Trigonal YV2SbO6 from first principles

The starting structure is that of ScSbNi2O6 (R3), with Ni replaced by V, and Sc replaced by Y.

Method
VASP relaxed the atoms and the lattice in PBE+U, with PBE PAW potentials (O, V_pv, Y_sv, Sb), a 520 eV cutoff, Gaussian smearing of 0.05 eV, U = 3.25 eV on V d and 4×4×3 k-points along the computed cell's own vectors. r2SCAN was run once at that geometry, with no U, from the same starting spins. The spins are collinear and spin–orbit coupling is left out, so no moment has an orbital part. An atom's moment is the part within a sphere round it, so the atoms' moments needn't add up to the cell's. In a test, such moments on V to Ni lay typically 0.2 to 0.4 μB from measured ordered moments. In a test, a search of spin orders like the one below ended with antiparallel spins for three in four known antiferromagnets, and with parallel ones for seven in eight ferromagnets.

Computing times, on virtual CPUs of a shared server
Method | k-points | Work | Runs | Total CPU time
PBE+U (VASP) | 4×4×3 | 1 cell of 20 atoms, relaxed | 9 | 2 h
r2SCAN (VASP) | 4×4×3 | 1 cell of 20 atoms, fixed geometry | 1 | 50 min
A total includes any relaxation, mostly from another method's geometry, and further runs for band edges, spin states, other properties or references, whose cells and meshes can differ.

The PBE+U formation energy is against the pure elements, each relaxed by the same method but with no U on V. It includes the fitted corrections of Wang et al. (2021) that the Materials Project uses: −0.687 eV for each O and −1.700 eV for each V. In a test on known compounds, such values lay typically 0.05 eV per atom from measured enthalpies, and over 0.18 in one case of ten. It doesn't show whether the crystal is stable against other compounds.

Results
Property | Method and value
Net spin moment of the 20-atom cell | PBE+U gives 0.00 μB, r2SCAN gives 0.00 μB
Formation energy | PBE+U gives −2.558 eV/atom
Volume | PBE+U gives 12.59 Å³ per atom

In PBE+U the state given has antiparallel spins that cancel, and a gap at the computed k-points. Its spins started with sizes of 3 μB on V. The cell was doubled to hold this order. The crystal was first relaxed from a start with parallel spins, and two other patterns of signs were then tried at that geometry. The lower lay 14 meV per atom of V below the first state, so it was relaxed in its turn and is the one given. The first had parallel spins, with a net moment of 12.00 μB for this cell. An order that wasn't tried may lie lower. The relaxation kept the symmetry of the atoms and their starting spins. Any distortions of under 0.02 Å were then averaged out.

Structure
The crystal is trigonal (R3). Its 20-atom cell in fractional coordinates:
a, b, c = 5.458, 5.81, 7.971 Å; α, β, γ = 85.08°, 90°, 90°
O 0.6443 0.8191 0.4174
O 0.17 0.0048 0.2317
O 0.1857 0.6491 0.5874
O 0.2845 0.1811 0.5816
O 0.8667 0.0299 0.7328
O 0.8488 0.3144 0.4483
O 0.1443 0.3191 0.9174
O 0.67 0.5048 0.7317
O 0.6857 0.1491 0.0874
O 0.7845 0.6811 0.0816
O 0.3667 0.5299 0.2328
O 0.3488 0.8144 0.9483
V 0 0.9607 0.4804
V 0 0.9701 0.9851
V 0.5 0.4607 0.9804
V 0.5 0.4701 0.4851
Y 0 0.384 0.192
Y 0.5 0.884 0.692
Sb 0 0.3637 0.6819
Sb 0.5 0.8637 0.1819

Spin moments in μB, in the same order of atoms:
PBE+U: −0.03 0.00 −0.01 −0.02 0.00 −0.02 0.03 0.00 0.01 0.02 0.00 0.02 2.63 −2.60 −2.63 2.60 −0.02 0.02 0.01 −0.01
r2SCAN: −0.03 0.00 −0.01 −0.02 0.00 −0.01 0.03 0.00 0.01 0.02 0.00 0.01 2.54 −2.49 −2.54 2.49 −0.02 0.02 0.02 −0.02